Triclinic In2Ga4P2SbAs3 from first principles

In2Ga4P2SbAs3 was modelled from InGa2PAs2 (Imm2; itself made from GaAs by substitution) by replacing 25% of the As by Sb in an ordered pattern.

How was it computed?
r2SCAN: meta-GGA DFT (VASP), gave the structure
HSE06@PBE: hybrid DFT (GPAW), at the r2SCAN geometry

Computing times, on virtual CPUs of a shared Intel Xeon server
Method | k-points | One run
r2SCAN (VASP) | 5×5×4 | not given
HSE06@PBE (GPAW) | 3×3×2 | 1.9 min on 4 CPUs
One run is the wall time to compute the 12-atom cell from scratch, at fixed geometry with those k-points, plus any analysis of its bands, orbitals and charges, which differs between methods.

Spin-orbit coupling is left out of the properties listed below, though the crystal holds Sb. The formation energy's elemental references include orthorhombic P.

Where are the atoms?
data_In2Ga4P2SbAs3
_symmetry_space_group_name_H-M 'P1'
_symmetry_Int_Tables_number 1
_cell_length_a 7.102
_cell_length_b 7.115
_cell_length_c 7.14
_cell_angle_alpha 99.8
_cell_angle_beta 99.6
_cell_angle_gamma 119.7
loop_
_atom_site_label
_atom_site_fract_x
_atom_site_fract_y
_atom_site_fract_z
P1 0.6102 0.6146 0.8869
P2 0.114 0.1112 0.3878
Ga1 0.1831 0.854 0.503
Ga2 0.6617 0.3341 0.9813
Ga3 0.3378 0.6676 0.998
Ga4 0.8412 0.1523 0.5023
Sb1 0.8048 0.4568 0.3695
As1 0.3056 0.9577 0.8686
As2 0.4576 0.8067 0.3682
As3 0.9592 0.3026 0.8686
In1 0.995 0.9942 0.0067
In2 0.4798 0.4983 0.509

What is known of its stability?
At 0 K, the machine-learned potential PET-OMAD-S finds no imaginary vibration at the zone centre. Its r2SCAN energy of mixing from InGa2PAs2 and InGa2PSb2 in the Imm2 structure is +10 meV/atom.

What does the calculation predict?
Property | r2SCAN | HSE06@PBE
Band gap (eV) | 0.66 | 0.90
Formation energy (eV/atom) | −0.389 | n/a
Volume per atom (Å³) | 24.60 | n/a
Harmonic-mean electron mass (m_e) | 0.054 | n/a

In r2SCAN the gap is direct in this ordered cell; the conduction edge is mainly Ga s and As s. Local-orbital LDA in the program CP2K disagrees on the band gap, giving 0.22 eV. PBEsol in the program VASP disagrees on the band gap, giving 0.22 eV.